Relaxed structures: Hf3ZrS7Se

In Hf3ZrS7Se, one S atom in 28 (site 1 of 7) was replaced by P, Te or I. All runs used one cell of 48 atoms, in which the atoms and the lattice relaxed.

Hf3ZrS7Se (P3m1), relaxed in r2SCAN+D3(BJ):
{"group": "P3m1", "cell": {"a": 3.655, "c": 23.64}, "sites": [["Hf", "1b", "1/3", "2/3", 0.0006], ["Hf", "1b", "1/3", "2/3", 0.2484], ["Hf", "1b", "1/3", "2/3", 0.4951], ["S", "1a", 0, 0, 0.0608], ["S", "1a", 0, 0, 0.3087], ["S", "1a", 0, 0, 0.8141], ["S", "1c", "2/3", "1/3", 0.1882], ["S", "1c", "2/3", "1/3", 0.4359], ["S", "1c", "2/3", "1/3", 0.6916], ["S", "1c", "2/3", "1/3", 0.9403], ["Se", "1a", 0, 0, 0.5636], ["Zr", "1b", "1/3", "2/3", 0.7528]]}

Hf3ZrS7Se (P3m1), relaxed in rVV10:
{"group": "P3m1", "cell": {"a": 3.692, "c": 23.553}, "sites": [["Hf", "1b", "1/3", "2/3", 0.5054], ["Hf", "1b", "1/3", "2/3", 0.7518], ["Hf", "1b", "1/3", "2/3", 0.9992], ["S", "1a", 0, 0, 0.1848], ["S", "1a", 0, 0, 0.6905], ["S", "1a", 0, 0, 0.938], ["S", "1c", "2/3", "1/3", 0.0605], ["S", "1c", "2/3", "1/3", 0.3091], ["S", "1c", "2/3", "1/3", 0.5656], ["S", "1c", "2/3", "1/3", 0.813], ["Se", "1a", 0, 0, 0.4352], ["Zr", "1b", "1/3", "2/3", 0.2469]]}

Hf3ZrS7Se (P3m1), relaxed in HSE06+D3(BJ):
{"group": "P3m1", "cell": {"a": 3.617, "c": 22.857}, "sites": [["Hf", "1b", "1/3", "2/3", 0.5046], ["Hf", "1b", "1/3", "2/3", 0.7514], ["Hf", "1b", "1/3", "2/3", 0.9999], ["S", "1a", 0, 0, 0.1839], ["S", "1a", 0, 0, 0.6886], ["S", "1a", 0, 0, 0.9372], ["S", "1c", "2/3", "1/3", 0.0627], ["S", "1c", "2/3", "1/3", 0.3106], ["S", "1c", "2/3", "1/3", 0.5664], ["S", "1c", "2/3", "1/3", 0.8141], ["Se", "1a", 0, 0, 0.4335], ["Zr", "1b", "1/3", "2/3", 0.2472]]}

P substituting for S (site 1 of 7) in Hf3ZrS7Se (P3m1), 1 in 28, spin-polarized, relaxed in rVV10 (doubtful):
{"group": "P3m1", "cell": {"a": 7.387, "c": 23.383}, "sites": [["Hf", "1c", "2/3", "1/3", 0.0012], ["Hf", "1c", "2/3", "1/3", 0.5041], ["Hf", "1c", "2/3", "1/3", 0.7517], ["Hf", "3d", 0.1666, 0.3332, 0.5042], ["Hf", "3d", "1/6", "1/3", 0.7517], ["Hf", "3d", 0.1667, 0.3335, 0.0002], ["P", "1a", 0, 0, 0.1826], ["S", "1a", 0, 0, 0.6899], ["S", "1a", 0, 0, 0.9383], ["S", "1b", "1/3", "2/3", 0.0616], ["S", "1b", "1/3", "2/3", 0.3104], ["S", "1b", "1/3", "2/3", 0.5648], ["S", "1b", "1/3", "2/3", 0.8134], ["S", "3d", 0.0001, 0.5, 0.6899], ["S", "3d", 0.3316, 0.1658, 0.0622], ["S", "3d", 0.3334, 0.1667, 0.8133], ["S", "3d", 0.3337, 0.1668, 0.5647], ["S", "3d", 0.3348, 0.1674, 0.3104], ["S", "3d", 0.5006, 0.0011, 0.1846], ["S", "3d", 0.5007, 0.0013, 0.9387], ["Se", "1a", 0, 0, 0.4337], ["Se", "3d", 0.0002, 0.5001, 0.4335], ["Zr", "1c", "2/3", "1/3", 0.2463], ["Zr", "3d", 0.1651, 0.3302, 0.2472]]}

Te substituting for S (site 1 of 7) in Hf3ZrS7Se (P3m1), 1 in 28, relaxed in r2SCAN+D3(BJ):
{"group": "P3m1", "cell": {"a": 7.328, "c": 23.918}, "sites": [["Hf", "1c", "2/3", "1/3", 0.5068], ["Hf", "1c", "2/3", "1/3", 0.7502], ["Hf", "1c", "2/3", "1/3", 0.9943], ["Hf", "3d", 0.1666, 0.3333, 0.5067], ["Hf", "3d", 0.1667, 0.3333, 0.7502], ["Hf", "3d", 0.1669, 0.3337, 0.995], ["S", "1a", 0, 0, 0.6908], ["S", "1a", 0, 0, 0.9358], ["S", "1b", "1/3", "2/3", 0.0549], ["S", "1b", "1/3", "2/3", 0.3142], ["S", "1b", "1/3", "2/3", 0.5651], ["S", "1b", "1/3", "2/3", 0.8096], ["S", "3d", 0.0001, 0.5, 0.1921], ["S", "3d", 0.001, 0.5005, 0.9354], ["S", "3d", 0.3322, 0.1661, 0.3125], ["S", "3d", 0.3333, 0.1666, 0.8096], ["S", "3d", 0.3334, 0.1667, 0.5652], ["S", "3d", 0.3348, 0.1674, 0.0541], ["S", "3d", 0.5, 0, 0.6909], ["Se", "1a", 0, 0, 0.4393], ["Se", "3d", 0.5, 0.0001, 0.4392], ["Te", "1a", 0, 0, 0.1735], ["Zr", "1c", "2/3", "1/3", 0.251], ["Zr", "3d", 0.1692, 0.3383, 0.2539]]}

Te substituting for S (site 1 of 7) in Hf3ZrS7Se (P3m1), 1 in 28, relaxed in rVV10:
{"group": "P3m1", "cell": {"a": 7.402, "c": 23.841}, "sites": [["Hf", "1c", "2/3", "1/3", 0.5074], ["Hf", "1c", "2/3", "1/3", 0.7504], ["Hf", "1c", "2/3", "1/3", 0.9942], ["Hf", "3d", 0.1666, 0.3333, 0.5073], ["Hf", "3d", "1/6", 0.3333, 0.7504], ["Hf", "3d", 0.1669, 0.3339, 0.9948], ["S", "1a", 0, 0, 0.69], ["S", "1a", 0, 0, 0.9347], ["S", "1b", "1/3", "2/3", 0.0558], ["S", "1b", "1/3", "2/3", 0.315], ["S", "1b", "1/3", "2/3", 0.5666], ["S", "1b", "1/3", "2/3", 0.8108], ["S", "3d", 0.0005, 0.5002, 0.1908], ["S", "3d", 0.001, 0.5005, 0.9342], ["S", "3d", 0.3326, 0.1663, 0.313], ["S", "3d", 0.3333, 0.1666, 0.8108], ["S", "3d", 0.3334, 0.1667, 0.5666], ["S", "3d", 0.3349, 0.1675, 0.0549], ["S", "3d", 0.5, 0.0001, 0.6901], ["Se", "1a", 0, 0, 0.4381], ["Se", "3d", 0.5001, 0.0001, 0.4381], ["Te", "1a", 0, 0, 0.172], ["Zr", "1c", "2/3", "1/3", 0.2499], ["Zr", "3d", 0.1691, 0.3382, 0.254]]}

Te substituting for S (site 1 of 7) in Hf3ZrS7Se (P3m1), 1 in 28, relaxed in HSE06+D3(BJ):
{"group": "P3m1", "cell": {"a": 7.249, "c": 23.073}, "sites": [["Hf", "1c", "2/3", "1/3", 0.5062], ["Hf", "1c", "2/3", "1/3", 0.7504], ["Hf", "1c", "2/3", "1/3", 0.9949], ["Hf", "3d", 0.1666, 0.3333, 0.5061], ["Hf", "3d", 0.1667, 0.3333, 0.7504], ["Hf", "3d", 0.1669, 0.3339, 0.9962], ["S", "1a", 0, 0, 0.6884], ["S", "1a", 0, 0, 0.9344], ["S", "1b", "1/3", "2/3", 0.0588], ["S", "1b", "1/3", "2/3", 0.3163], ["S", "1b", "1/3", "2/3", 0.5671], ["S", "1b", "1/3", "2/3", 0.8124], ["S", "3d", 0.0014, 0.5007, 0.1891], ["S", "3d", 0.0015, 0.5007, 0.9337], ["S", "3d", 0.3333, 0.1666, 0.8124], ["S", "3d", 0.3333, 0.1666, 0.5672], ["S", "3d", 0.3338, 0.1669, 0.3141], ["S", "3d", 0.3357, 0.1678, 0.0577], ["S", "3d", 0.5, 0.0001, 0.6884], ["Se", "1a", 0, 0, 0.4358], ["Se", "3d", 0.5001, 0.0003, 0.4358], ["Te", "1a", 0, 0, 0.1715], ["Zr", "1c", "2/3", "1/3", 0.2497], ["Zr", "3d", 0.1692, 0.3384, 0.2537]]}

I substituting for S (site 1 of 7) in Hf3ZrS7Se (P3m1), 1 in 28, spin-polarized, relaxed in r2SCAN+D3(BJ):
{"group": "P3m1", "cell": {"a": 7.312, "c": 24.017}, "sites": [["Hf", "1c", "2/3", "1/3", 0.5073], ["Hf", "1c", "2/3", "1/3", 0.7499], ["Hf", "1c", "2/3", "1/3", 0.993], ["Hf", "3d", 0.1666, 0.3332, 0.5071], ["Hf", "3d", "1/6", "1/3", 0.7499], ["Hf", "3d", 0.1669, 0.3339, 0.994], ["I", "1a", 0, 0, 0.1722], ["S", "1a", 0, 0, 0.6907], ["S", "1a", 0, 0, 0.935], ["S", "1b", "1/3", "2/3", 0.0538], ["S", "1b", "1/3", "2/3", 0.3175], ["S", "1b", "1/3", "2/3", 0.5654], ["S", "1b", "1/3", "2/3", 0.8092], ["S", "3d", 0.001, 0.5005, 0.9344], ["S", "3d", 0.0024, 0.5012, 0.1926], ["S", "3d", 0.3304, 0.1652, 0.3129], ["S", "3d", 0.3332, 0.1666, 0.5655], ["S", "3d", 0.3333, 0.1667, 0.8092], ["S", "3d", 0.3353, 0.1677, 0.0531], ["S", "3d", 0.5, 0, 0.6907], ["Se", "1a", 0, 0, 0.4398], ["Se", "3d", 0.5002, 0.0004, 0.4398], ["Zr", "1c", "2/3", "1/3", 0.2528], ["Zr", "3d", 0.1729, 0.3457, 0.2552]]}

I substituting for S (site 1 of 7) in Hf3ZrS7Se (P3m1), 1 in 28, spin-polarized, relaxed in rVV10:
{"group": "P3m1", "cell": {"a": 7.388, "c": 23.929}, "sites": [["Hf", "1c", "2/3", "1/3", 0.5079], ["Hf", "1c", "2/3", "1/3", 0.7501], ["Hf", "1c", "2/3", "1/3", 0.9927], ["Hf", "3d", 0.1666, 0.3332, 0.5076], ["Hf", "3d", 0.1667, 0.3333, 0.7501], ["Hf", "3d", 0.167, 0.334, 0.994], ["I", "1a", 0, 0, 0.1708], ["S", "1a", 0, 0, 0.6899], ["S", "1a", 0, 0, 0.934], ["S", "1b", "1/3", "2/3", 0.0549], ["S", "1b", "1/3", "2/3", 0.3183], ["S", "1b", "1/3", "2/3", 0.5668], ["S", "1b", "1/3", "2/3", 0.8105], ["S", "3d", 0.0013, 0.5006, 0.9333], ["S", "3d", 0.0027, 0.5014, 0.1912], ["S", "3d", 0.3305, 0.1653, 0.3134], ["S", "3d", 0.3332, 0.1666, 0.5669], ["S", "3d", 0.3333, 0.1666, 0.8105], ["S", "3d", 0.3358, 0.1679, 0.054], ["S", "3d", 0.5, 0, 0.6899], ["Se", "1a", 0, 0, 0.4386], ["Se", "3d", 0.5003, 0.0005, 0.4386], ["Zr", "1c", "2/3", "1/3", 0.252], ["Zr", "3d", 0.173, 0.3461, 0.255]]}

I substituting for S (site 1 of 7) in Hf3ZrS7Se (P3m1), 1 in 28, spin-polarized, relaxed in HSE06+D3(BJ):
{"group": "P3m1", "cell": {"a": 7.232, "c": 23.173}, "sites": [["Hf", "1c", "2/3", "1/3", 0.5068], ["Hf", "1c", "2/3", "1/3", 0.75], ["Hf", "1c", "2/3", "1/3", 0.9934], ["Hf", "3d", 0.1666, 0.3333, 0.5064], ["Hf", "3d", 0.1667, 0.3333, 0.75], ["Hf", "3d", 0.167, 0.334, 0.9951], ["I", "1a", 0, 0, 0.1708], ["S", "1a", 0, 0, 0.6882], ["S", "1a", 0, 0, 0.9335], ["S", "1b", "1/3", "2/3", 0.0577], ["S", "1b", "1/3", "2/3", 0.3195], ["S", "1b", "1/3", "2/3", 0.5675], ["S", "1b", "1/3", "2/3", 0.812], ["S", "3d", 0.0018, 0.5009, 0.9327], ["S", "3d", 0.0032, 0.5016, 0.1896], ["S", "3d", 0.3315, 0.1658, 0.3148], ["S", "3d", 0.333, 0.1665, 0.5676], ["S", "3d", 0.3332, 0.1666, 0.812], ["S", "3d", 0.3367, 0.1683, 0.0566], ["S", "3d", 0.5, 0.0001, 0.6882], ["Se", "1a", 0, 0, 0.4363], ["Se", "3d", 0.5003, 0.0007, 0.4364], ["Zr", "1c", "2/3", "1/3", 0.2518], ["Zr", "3d", 0.1727, 0.3455, 0.2549]]}
